Relaxed structures: HfZrSn2S8

A uniaxial stress strained HfZrSn2S8 along [010]. Positive strain is tensile. Indices refer to the conventional cell of the ordered crystal (C2/m). On the hexagonal axes of the simpler crystal in which Zr and Sn aren't told apart, [010] is of the type <11-20>. The atoms and the rest of the lattice relaxed, so that the only stress is the imposed one.

HfZrSn2S8 (C2/m), relaxed in PBE (VASP):
{"group": "C2/m", "cell": {"a": 12.909, "b": 7.423, "c": 7.359, "beta": 124.4}, "sites": [["Hf", "2b", 0, 0.5, 0], ["S", "4i", 0.2444, 0.5, 0.2384], ["S", "4i", 0.247, 0.5, 0.7533], ["S", "8j", 0.001, 0.2601, 0.7531], ["Sn", "4e", 0.25, 0.25, 0], ["Zr", "2d", 0, 0.5, 0.5]]}

HfZrSn2S8 (C2/m), -0.5% uniaxial strain along [010], relaxed in r2SCAN (VASP):
{"group": "C2/m", "cell": {"a": 12.824, "b": 7.307, "c": 7.339, "beta": 124.47}, "sites": [["Hf", "2b", 0, 0.5, 0], ["S", "4i", 0.2449, 0.5, 0.2384], ["S", "4i", 0.2478, 0.5, 0.7546], ["S", "8j", 0.002, 0.2571, 0.7545], ["Sn", "4e", 0.25, 0.25, 0], ["Zr", "2d", 0, 0.5, 0.5]]}

HfZrSn2S8 (C2/m), -0.5% uniaxial strain along [010], relaxed in PBE (VASP):
{"group": "C2/m", "cell": {"a": 12.929, "b": 7.386, "c": 7.359, "beta": 124.33}, "sites": [["Hf", "2b", 0, 0.5, 0], ["S", "4i", 0.2439, 0.5, 0.2384], ["S", "4i", 0.2465, 0.5, 0.7524], ["S", "8j", 0.0014, 0.259, 0.7535], ["Sn", "4e", 0.25, 0.25, 0], ["Zr", "2d", 0, 0.5, 0.5]]}

HfZrSn2S8 (C2/m), +0.5% uniaxial strain along [010], relaxed in r2SCAN (VASP):
{"group": "C2/m", "cell": {"a": 12.783, "b": 7.38, "c": 7.34, "beta": 124.6}, "sites": [["Hf", "2b", 0, 0.5, 0], ["S", "4i", 0.2458, 0.5, 0.2383], ["S", "4i", 0.2487, 0.5, 0.7564], ["S", "8j", 0.0012, 0.2591, 0.7538], ["Sn", "4e", 0.25, 0.25, 0], ["Zr", "2d", 0, 0.5, 0.5]]}

HfZrSn2S8 (C2/m), +0.5% uniaxial strain along [010], relaxed in PBE (VASP):
{"group": "C2/m", "cell": {"a": 12.888, "b": 7.46, "c": 7.36, "beta": 124.46}, "sites": [["Hf", "2b", 0, 0.5, 0], ["S", "4i", 0.2448, 0.5, 0.2383], ["S", "4i", 0.2474, 0.5, 0.7543], ["S", "8j", 0.0007, 0.2611, 0.7528], ["Sn", "4e", 0.25, 0.25, 0], ["Zr", "2d", 0, 0.5, 0.5]]}

HfZrSn2S8 (C2/m), +1% uniaxial strain along [010], relaxed in r2SCAN (VASP):
{"group": "C2/m", "cell": {"a": 12.762, "b": 7.417, "c": 7.34, "beta": 124.67}, "sites": [["Hf", "2b", 0, 0.5, 0], ["S", "4i", 0.2462, 0.5, 0.2382], ["S", "4i", 0.2491, 0.5, 0.7573], ["S", "8j", 0.0009, 0.2602, 0.7535], ["Sn", "4e", 0.25, 0.25, 0], ["Zr", "2d", 0, 0.5, 0.5]]}

HfZrSn2S8 (C2/m), +1% uniaxial strain along [010], relaxed in PBE (VASP):
{"group": "C2/m", "cell": {"a": 12.867, "b": 7.498, "c": 7.36, "beta": 124.53}, "sites": [["Hf", "2b", 0, 0.5, 0], ["S", "4i", 0.2453, 0.5, 0.2383], ["S", "4i", 0.2478, 0.5, 0.7552], ["S", "8j", 0.0003, 0.2621, 0.7524], ["Sn", "4e", 0.25, 0.25, 0], ["Zr", "2d", 0, 0.5, 0.5]]}

HfZrSn2S8 (C2/m), +1% uniaxial strain along [010], other dimensions held, relaxed in r2SCAN (VASP):
{"group": "C2/m", "cell": {"a": 12.802, "b": 7.417, "c": 7.339, "beta": 124.54}, "sites": [["Hf", "2b", 0, 0.5, 0], ["S", "4i", 0.2455, 0.5, 0.2376], ["S", "4i", 0.2484, 0.5, 0.7566], ["S", "8j", 0.0016, 0.2601, 0.7542], ["Sn", "4e", 0.25, 0.25, 0], ["Zr", "2d", 0, 0.5, 0.5]]}

HfZrSn2S8 (C2/m), +1% uniaxial strain along [010], other dimensions held, relaxed in PBE (VASP):
{"group": "C2/m", "cell": {"a": 12.909, "b": 7.498, "c": 7.359, "beta": 124.4}, "sites": [["Hf", "2b", 0, 0.5, 0], ["S", "4i", 0.2444, 0.5, 0.2375], ["S", "4i", 0.247, 0.5, 0.7543], ["S", "8j", 0.001, 0.2621, 0.7531], ["Sn", "4e", 0.25, 0.25, 0], ["Zr", "2d", 0, 0.5, 0.5]]}
